Relaxed structures: Pd6AgBi

One point defect at a time was put into Pd6AgBi: Bi vacancy; Bi interstitial. The perfect cell has 32 atoms. Its lattice was held, and the atoms relaxed.

A neutral Bi vacancy in Pd6AgBi (P4/mmm), 32-atom cell, relaxed in r2SCAN:
{"group": "I4/mmm", "cell": {"a": 11.291, "c": 8.185}, "sites": [["Ag", "8h", 0.25, 0.25, 0.5], ["Bi", "2b", 0, 0, 0.5], ["Bi", "4c", 0, 0.5, 0], ["Pd", "8i", 0, 0.2438, 0], ["Pd", "8j", 0, 0.2474, 0.5], ["Pd", "16k", 0.1276, 0.3724, 0.25], ["Pd", "16m", 0.1237, 0.1237, 0.2443]]}

A neutral Bi vacancy in Pd6AgBi (P4/mmm), 32-atom cell, relaxed in PBEsol:
{"group": "I4/mmm", "cell": {"a": 11.195, "c": 8.109}, "sites": [["Ag", "8h", 0.2499, 0.2499, 0.5], ["Bi", "2b", 0, 0, 0.5], ["Bi", "4c", 0, 0.5, 0], ["Pd", "8i", 0, 0.2429, 0], ["Pd", "8j", 0, 0.2476, 0.5], ["Pd", "16k", 0.1278, 0.3722, 0.25], ["Pd", "16m", 0.1238, 0.1238, 0.2444]]}

A neutral Bi interstitial in Pd6AgBi (P4/mmm), 32-atom cell, relaxed in r2SCAN:
{"group": "Imm2", "cell": {"a": 11.291, "b": 11.291, "c": 8.185}, "sites": [["Ag", "4c", 0.2399, 0.5, 0.0021], ["Ag", "4c", 0.2441, 0, 0.9918], ["Bi", "2a", 0, 0, 0.1715], ["Bi", "4d", 0, 0.2573, 0.5047], ["Bi", "4d", 0, 0.2596, 0.9792], ["Pd", "2a", 0, 0, 0.5179], ["Pd", "2a", 0, 0, 0.869], ["Pd", "2b", 0, 0.5, 0.4946], ["Pd", "2b", 0, 0.5, 0.9982], ["Pd", "8e", 0.12, 0.3795, 0.2502], ["Pd", "8e", 0.1229, 0.382, 0.7419], ["Pd", "8e", 0.1451, 0.1375, 0.7258], ["Pd", "8e", 0.1477, 0.1444, 0.2867], ["Pd", "8e", 0.2325, 0.2377, 0.007]]}

A neutral Bi interstitial in Pd6AgBi (P4/mmm), 32-atom cell, relaxed in PBEsol:
{"group": "Imm2", "cell": {"a": 11.195, "b": 11.195, "c": 8.109}, "sites": [["Ag", "4c", 0.2399, 0.5, 0.001], ["Ag", "4c", 0.2433, 0, 0.9938], ["Bi", "2a", 0, 0, 0.1699], ["Bi", "4d", 0, 0.2565, 0.505], ["Bi", "4d", 0, 0.2577, 0.9814], ["Pd", "2a", 0, 0, 0.5172], ["Pd", "2a", 0, 0, 0.8669], ["Pd", "2b", 0, 0.5, 0.4957], ["Pd", "2b", 0, 0.5, 0.9981], ["Pd", "8e", 0.1201, 0.3801, 0.2505], ["Pd", "8e", 0.1227, 0.3818, 0.7428], ["Pd", "8e", 0.146, 0.1369, 0.7263], ["Pd", "8e", 0.1478, 0.1447, 0.2847], ["Pd", "8e", 0.2337, 0.2381, 0.0064]]}
